Cubic Mn12AlGa3 from first principles

Mn12AlGa3 was derived from Fe3Ga (Pm-3m) by replacing Fe by Mn, then replacing 25% of the Ga by Al in an ordered pattern.

Method
Structure relaxed by PBEsol in the program VASP.

Computing times, on virtual CPUs of a shared Intel Xeon server
Method | k-points | One run
PBEsol (VASP) | 6×6×6 | not given
PBEsol+DMFT (w2dynamics) | 8×8×8 | 8.3 min on 8 CPUs
One run is the wall time to compute the 16-atom cell from scratch, at fixed geometry with those k-points, plus any analysis of its bands, orbitals and charges, which differs between methods. DMFT's k-points and times are for primitive cells, which can have fewer atoms, and one run covers its bands and all the iterations of its loop.

The formation energy's elemental references include antiferromagnetic fcc Mn. The orbital moments come from the runs for the magnetic anisotropy, which add spin-orbit coupling to each method's collinear density on a finer k-mesh than the one listed (in the first method, 9×9×9), with the spins along a cube axis. The element is Mn. Such a moment is a mean over its atoms, is positive along an atom's spin, and counts only what lies near the atom, in a way that differs between programs. In tests, PBEsol's were about right for Ni, but 25 to 40% below the measured ones for Fe and Co. The density of states is a broadened average over interpolated bands, and can be 20% or more from the value at the Fermi level itself. The spins were started parallel, and another order may lie lower.

Properties
Property | PBEsol
Formation energy (eV/atom) | 0.011
Spin moment per atom (μB) | 1.09
Volume per atom (Å³) | 11.52
Orbital moment of the most magnetic element (μB) | 0.008
Density of states within 0.4 eV of E_F (states/eV per atom) | 1.36

It has no band gap in PBEsol, and the states at the Fermi level are mainly Mn d. Dynamical mean-field theory (PBEsol+DMFT in w2dynamics; U = 6 eV and J = 0.76 eV on Mn d) describes the paramagnet at 600 K. Such results depend on U and J. The paramagnet is a bad metal, in which d electrons of Mn scatter too strongly to form quasiparticles, so it has no mass enhancement. It has unscreened d moments of up to 1.9 μB.

Structure
data_Mn12AlGa3
_symmetry_space_group_name_H-M 'Im-3m'
_symmetry_Int_Tables_number 229
_cell_length_a 7.17
_cell_length_b 7.17
_cell_length_c 7.17
_cell_angle_alpha 90
_cell_angle_beta 90
_cell_angle_gamma 90
loop_
_atom_site_label
_atom_site_fract_x
_atom_site_fract_y
_atom_site_fract_z
Mn1 0 0.2501 0.2501
Al1 0 0 0
Ga1 0 0 0.5